Relaxed structures: Hf2CO

The amount of N in Hf2CO was varied, by putting it in place of one O atom in cells of 28 and 16 atoms. In each cell the atoms and the lattice relaxed.

N substituting for O in Hf2CO (R-3m), 14.3% N, relaxed in PBE (VASP):
{"group": "R-3", "cell": {"a": 8.606, "c": 16.067}, "sites": [["C", "3b", 0, 0, 0.5], ["C", "18f", 0.0472, 0.8086, 0.1672], ["Hf", "6c", 0, 0, 0.2418], ["Hf", "18f", 0.0481, 0.8096, 0.4245], ["Hf", "18f", 0.0484, 0.8153, 0.9117], ["N", "3a", 0, 0, 0], ["O", "18f", 0.0447, 0.812, 0.6666]]}

N substituting for O in Hf2CO (R-3m), 25% N, relaxed in PBE (VASP):
{"group": "R-3m", "cell": {"a": 6.508, "c": 16.016}, "sites": [["C", "3a", 0, 0, 0], ["C", "9e", 0, 0.5, 0], ["Hf", "6c", 0, 0, 0.257], ["Hf", "18h", 0.0079, 0.5039, 0.2554], ["N", "3b", 0, 0, 0.5], ["O", "9d", 0, 0.5, 0.5]]}
